Relaxed structures: Sn3Ge2

In Sn3Ge2, a fraction x of the Ge atoms was replaced by Si. Every composition used one cell of 20 atoms with 8 of these sites, and the atoms and the lattice relaxed.

Sn3Ge2 (Cm), relaxed in r2SCAN (VASP):
{"group": "Cm", "cell": {"a": 7.608, "b": 4.423, "c": 18.093, "beta": 97.82}, "sites": [["Ge", "2a", 0.0998, 0, 0.3014], ["Ge", "2a", 0.1455, 0, 0.4388], ["Ge", "2a", 0.2023, 0.5, 0.1069], ["Ge", "2a", 0.4519, 0.5, 0.8529], ["Sn", "2a", 0.0482, 0.5, 0.6437], ["Sn", "2a", 0.2509, 0.5, 0.255], ["Sn", "2a", 0.3012, 0, 0.9006], ["Sn", "2a", 0.353, 0, 0.0593], ["Sn", "2a", 0.4024, 0.5, 0.7055], ["Sn", "2a", 0.4948, 0, 0.4859]]}

Sn3Ge2 (Cm), relaxed in SCAN (VASP):
{"group": "Cm", "cell": {"a": 7.621, "b": 4.439, "c": 18.012, "beta": 97.84}, "sites": [["Ge", "2a", 0.1004, 0, 0.3012], ["Ge", "2a", 0.1467, 0, 0.4395], ["Ge", "2a", 0.2019, 0.5, 0.1058], ["Ge", "2a", 0.4509, 0.5, 0.8536], ["Sn", "2a", 0.048, 0.5, 0.6441], ["Sn", "2a", 0.2513, 0.5, 0.2549], ["Sn", "2a", 0.3001, 0, 0.9001], ["Sn", "2a", 0.3528, 0, 0.0596], ["Sn", "2a", 0.4021, 0.5, 0.7052], ["Sn", "2a", 0.4959, 0, 0.4859]]}

Sn6SiGe3 (Pm), relaxed in PBEsol (GPAW):
{"group": "Pm", "cell": {"a": 7.563, "b": 4.404, "c": 17.873, "beta": 97.84}, "sites": [["Ge", "1a", 0.0998, 0, 0.301], ["Ge", "1a", 0.1465, 0, 0.4402], ["Ge", "1a", 0.7013, 0, 0.1055], ["Ge", "1b", 0.2035, 0.5, 0.1064], ["Ge", "1b", 0.4513, 0.5, 0.8537], ["Ge", "1b", 0.6458, 0.5, 0.437], ["Si", "1a", 0.9502, 0, 0.8544], ["Si", "1b", 0.601, 0.5, 0.3008], ["Sn", "1a", 0.2958, 0, 0.8989], ["Sn", "1a", 0.3519, 0, 0.0587], ["Sn", "1a", 0.4966, 0, 0.4847], ["Sn", "1a", 0.5497, 0, 0.6434], ["Sn", "1a", 0.7478, 0, 0.2553], ["Sn", "1a", 0.9029, 0, 0.7082], ["Sn", "1b", 0.0464, 0.5, 0.645], ["Sn", "1b", 0.2555, 0.5, 0.256], ["Sn", "1b", 0.4023, 0.5, 0.7049], ["Sn", "1b", 0.8034, 0.5, 0.8999], ["Sn", "1b", 0.854, 0.5, 0.0599], ["Sn", "1b", 0.9944, 0.5, 0.4861]]}

Sn3SiGe (Pm), relaxed in PBEsol (GPAW):
{"group": "Pm", "cell": {"a": 7.51, "b": 4.371, "c": 17.881, "beta": 97.81}, "sites": [["Ge", "1a", 0.1012, 0, 0.3017], ["Ge", "1a", 0.7023, 0, 0.108], ["Ge", "1a", 0.9507, 0, 0.8525], ["Ge", "1b", 0.6454, 0.5, 0.4375], ["Si", "1a", 0.1459, 0, 0.4373], ["Si", "1b", 0.2032, 0.5, 0.1073], ["Si", "1b", 0.4514, 0.5, 0.8544], ["Si", "1b", 0.5998, 0.5, 0.3016], ["Sn", "1a", 0.3029, 0, 0.9008], ["Sn", "1a", 0.35, 0, 0.0604], ["Sn", "1a", 0.4908, 0, 0.4845], ["Sn", "1a", 0.545, 0, 0.6431], ["Sn", "1a", 0.7484, 0, 0.2568], ["Sn", "1a", 0.9015, 0, 0.7043], ["Sn", "1b", 0.0497, 0.5, 0.6421], ["Sn", "1b", 0.2546, 0.5, 0.2541], ["Sn", "1b", 0.4034, 0.5, 0.7085], ["Sn", "1b", 0.7982, 0.5, 0.901], ["Sn", "1b", 0.8565, 0.5, 0.0607], ["Sn", "1b", 0.999, 0.5, 0.4834]]}

Sn3SiGe (Pm), relaxed in SCAN (VASP):
{"group": "Pm", "cell": {"a": 7.542, "b": 4.384, "c": 17.965, "beta": 97.85}, "sites": [["Ge", "1a", 0.1031, 0, 0.3022], ["Ge", "1a", 0.7032, 0, 0.1083], ["Ge", "1a", 0.9487, 0, 0.8525], ["Ge", "1b", 0.6457, 0.5, 0.437], ["Si", "1a", 0.1463, 0, 0.437], ["Si", "1b", 0.2039, 0.5, 0.1074], ["Si", "1b", 0.4488, 0.5, 0.8541], ["Si", "1b", 0.6018, 0.5, 0.302], ["Sn", "1a", 0.3007, 0, 0.9009], ["Sn", "1a", 0.351, 0, 0.0604], ["Sn", "1a", 0.4915, 0, 0.4845], ["Sn", "1a", 0.5448, 0, 0.643], ["Sn", "1a", 0.7506, 0, 0.2569], ["Sn", "1a", 0.9008, 0, 0.7043], ["Sn", "1b", 0.0489, 0.5, 0.642], ["Sn", "1b", 0.256, 0.5, 0.2543], ["Sn", "1b", 0.4024, 0.5, 0.7081], ["Sn", "1b", 0.796, 0.5, 0.901], ["Sn", "1b", 0.8568, 0.5, 0.0607], ["Sn", "1b", 0.9989, 0.5, 0.4834]]}

Sn12Si7Ge (Pm), relaxed in PBEsol (GPAW):
{"group": "Pm", "cell": {"a": 7.47, "b": 4.344, "c": 17.779, "beta": 97.83}, "sites": [["Ge", "1a", 0.1002, 0, 0.3019], ["Si", "1a", 0.1456, 0, 0.4381], ["Si", "1a", 0.702, 0, 0.108], ["Si", "1a", 0.9509, 0, 0.8544], ["Si", "1b", 0.2036, 0.5, 0.1075], ["Si", "1b", 0.4514, 0.5, 0.8534], ["Si", "1b", 0.6011, 0.5, 0.3026], ["Si", "1b", 0.6449, 0.5, 0.4358], ["Sn", "1a", 0.3005, 0, 0.9001], ["Sn", "1a", 0.3534, 0, 0.0607], ["Sn", "1a", 0.4947, 0, 0.4822], ["Sn", "1a", 0.5483, 0, 0.6417], ["Sn", "1a", 0.7475, 0, 0.2552], ["Sn", "1a", 0.9029, 0, 0.708], ["Sn", "1b", 0.047, 0.5, 0.6426], ["Sn", "1b", 0.2552, 0.5, 0.2547], ["Sn", "1b", 0.4033, 0.5, 0.7069], ["Sn", "1b", 0.8002, 0.5, 0.9011], ["Sn", "1b", 0.8537, 0.5, 0.062], ["Sn", "1b", 0.9937, 0.5, 0.4831]]}

Sn3Si2 (Cm), relaxed in r2SCAN (VASP):
{"group": "Cm", "cell": {"a": 7.469, "b": 4.354, "c": 17.812, "beta": 97.81}, "sites": [["Si", "2a", 0.1013, 0, 0.3029], ["Si", "2a", 0.1449, 0, 0.4357], ["Si", "2a", 0.2031, 0.5, 0.1088], ["Si", "2a", 0.4503, 0.5, 0.8531], ["Sn", "2a", 0.0465, 0.5, 0.642], ["Sn", "2a", 0.2519, 0.5, 0.2563], ["Sn", "2a", 0.3002, 0, 0.9007], ["Sn", "2a", 0.3535, 0, 0.062], ["Sn", "2a", 0.4038, 0.5, 0.7065], ["Sn", "2a", 0.4944, 0, 0.4821]]}

Sn3Si2 (Cm), relaxed in PBEsol (GPAW):
{"group": "Cm", "cell": {"a": 7.457, "b": 4.335, "c": 17.735, "beta": 97.84}, "sites": [["Si", "2a", 0.1009, 0, 0.3023], ["Si", "2a", 0.1449, 0, 0.4357], ["Si", "2a", 0.2029, 0.5, 0.1084], ["Si", "2a", 0.4512, 0.5, 0.8542], ["Sn", "2a", 0.0474, 0.5, 0.6416], ["Sn", "2a", 0.2519, 0.5, 0.2561], ["Sn", "2a", 0.3003, 0, 0.9007], ["Sn", "2a", 0.3536, 0, 0.0618], ["Sn", "2a", 0.403, 0.5, 0.7074], ["Sn", "2a", 0.494, 0, 0.4818]]}
